Crystal record: Hf2Zr2RuRh3 (P1)

Hf2Zr2RuRh3 was derived from ZrRh (Cmcm) by replacing 25% of the Rh by Ru in an ordered pattern, then making a 1 + 1 superlattice of Zr and Hf (100) planes (on the ordered crystal's own axes), then rearranging the Ru and Rh atoms into a pattern of space group P1.

The geometry is from r2SCAN (our DFT code, 500 eV cutoff). Single-point runs followed with the hybrid HSE06 (our DFT code). Values from PBEsol (our DFT code) follow a separate relaxation.

Computing times, on virtual CPUs of a shared AMD EPYC server
Method | k-points | One run
r2SCAN (our DFT code) | 6×6×3 | 3.2 min on 2 CPUs
r2SCAN (VASP) | 6×6×3 | not given
PBEsol (our DFT code) | 6×6×3 | 2.1 min on 2 CPUs
r2SCAN+SOC (our DFT code) | 6×6×3 | 2.9 min on 8 CPUs
HSE06 (our DFT code) | 6×6×3 | 2.8 min on 12 CPUs
HISS (our DFT code) | 6×6×3 | 2.9 min on 12 CPUs
One run is the wall time to compute the 16-atom cell from scratch, at fixed geometry with those k-points, plus any analysis of its bands, orbitals and charges, which differs between methods.

HSE06 tends to make a metal's bands too wide and its moments too large, so a GGA is often nearer to measurement. The density of states is a broadened average over interpolated bands, and can be 20% or more from the value at the Fermi level itself. The k-mesh alone can make changes of about 3% in the density of states, so its trend here is hardly resolved.

Triclinic, P1 (No. 1), with a = 5.491 Å, b = 5.492 Å, c = 9.974 Å, α = 95.5°, β = 95.5°, γ = 107.2°
Hf (0.403, 0.656, 0.123), (0.909, 0.156, 0.123), (0.277, 0.527, 0.609), (0.778, 0.028, 0.612)
Zr (0.097, 0.844, 0.877), (0.591, 0.344, 0.877), (0.223, 0.973, 0.393), (0.722, 0.472, 0.388)
Rh (0.600, 0.847, 0.886), (0.093, 0.347, 0.887), (0.900, 0.653, 0.114), (0.407, 0.154, 0.113), (0.709, 0.959, 0.337), (0.791, 0.540, 0.662)
Ru (0.210, 0.459, 0.338), (0.290, 0.041, 0.662)

At 0 K, the machine-learned potential MACE-MPA-0 finds no imaginary vibration in a supercell of 64 atoms. In r2SCAN another ordering, of space group Pm, lies 30 meV/atom lower.

Method | Formation energy (eV/atom) | Volume per atom (Å³) | Density of states within 0.4 eV of E_F (states/eV per atom)
r2SCAN | −0.836 | 17.71 | 0.44
HSE06 | n/a | n/a | 0.33
PBEsol | −0.756 | 17.35 | 0.50

It has no band gap in r2SCAN. It has none in HSE06 or HISS either.